Nd2CrAl3 (P63/mmc)

The starting structure is that of Er2CoGa3 (P63/mmc), with Er replaced by Nd, Co replaced by Cr, and Ga replaced by Al.

VASP relaxed the atoms and the lattice in PBE, with PBE PAW potentials (Al, Cr_pv, Nd_3), a 520 eV cutoff, Gaussian smearing of 0.1 eV and 3×3×4 k-points along the computed cell's own vectors. The spins are collinear and spin–orbit coupling is left out, so no moment has an orbital part. An atom's moment is the part within a sphere round it, so the atoms' moments needn't add up to the cell's. In a test, such moments on V to Ni lay typically 0.2 to 0.4 μB from measured ordered moments. In a test, a search of spin orders like the one below ended with antiparallel spins for three in four known antiferromagnets, and with parallel ones for seven in eight ferromagnets.

Computing times, on virtual CPUs of a shared Intel Xeon server
Method | k-points | Work | Runs | Total CPU time
PBE (VASP) | 3×3×4 | 1 cell of 24 atoms, relaxed | 8 | 3.6 h
A total includes any relaxation, mostly from another method's geometry, and further runs for band edges, spin states, other properties or references, whose cells and meshes can differ.

A machine-learned potential finds that the relaxed structure, once disturbed, distorts and gains about 32 meV per atom or more. The 4f electrons of Nd are frozen in the core, as in Nd³⁺, so no computed moment includes theirs. By Hund's rules the free ion has 3.27 μB, from spin and orbit together, and a crystal's field can lower that. The PBE formation energy is against the pure elements, each relaxed by the same method, and has no fitted corrections. In a test on known compounds, such values lay typically 0.05 eV per atom from measured enthalpies, and over 0.18 in one case of ten. It doesn't show whether the crystal is stable against other compounds.

Net spin moment of the 24-atom cell, without the 4f electrons of Nd: PBE gives 0.00 μB
Formation energy: PBE gives −0.213 eV/atom
Volume: PBE gives 22.94 Å³ per atom

In PBE the state given has antiparallel spins that cancel, and no gap or one of under 0.1 eV. Its spins started with sizes of 3 μB on Cr. The crystal was first relaxed from a start with parallel spins, and two other patterns of signs were then tried at that geometry. The lower lay 16 meV per atom of Cr below the first state, so it was relaxed in its turn and is the one given. The first had parallel spins, with a net moment of 14.70 μB for this cell. An order that wasn't tried may lie lower. The relaxation kept the symmetry of the atoms and their starting spins. Any distortions of under 0.02 Å were then averaged out.

The crystal is hexagonal (P63/mmc). Its 24-atom cell in fractional coordinates:
a, b, c = 9.359, 9.359, 7.256 Å; α, β, γ = 90°, 90°, 120°
Al 0.8328 0.1672 0.0377
Al 0.1672 0.8328 0.9623
Al 0.8328 0.6656 0.0377
Al 0.1672 0.8328 0.5377
Al 0.1672 0.3344 0.9623
Al 0.8328 0.1672 0.4623
Al 0.3344 0.1672 0.0377
Al 0.1672 0.3344 0.5377
Al 0.6656 0.8328 0.9623
Al 0.8328 0.6656 0.4623
Al 0.6656 0.8328 0.5377
Al 0.3344 0.1672 0.4623
Cr 0.6667 0.3333 0.0222
Cr 0.3333 0.6667 0.9778
Cr 0.3333 0.6667 0.5222
Cr 0.6667 0.3333 0.4778
Nd 0 0 0.25
Nd 0 0 0.75
Nd 0.483 0.517 0.25
Nd 0.517 0.483 0.75
Nd 0.483 0.9661 0.25
Nd 0.517 0.0339 0.75
Nd 0.0339 0.517 0.25
Nd 0.9661 0.483 0.75

Spin moments in μB, without the 4f electrons of Nd, in the same order of atoms:
PBE: −0.02 0.02 −0.02 0.02 0.02 −0.02 −0.02 0.02 0.02 −0.02 0.02 −0.02 3.35 −3.35 −3.35 3.35 −0.01 0.01 0.05 −0.05 0.05 −0.05 0.05 −0.05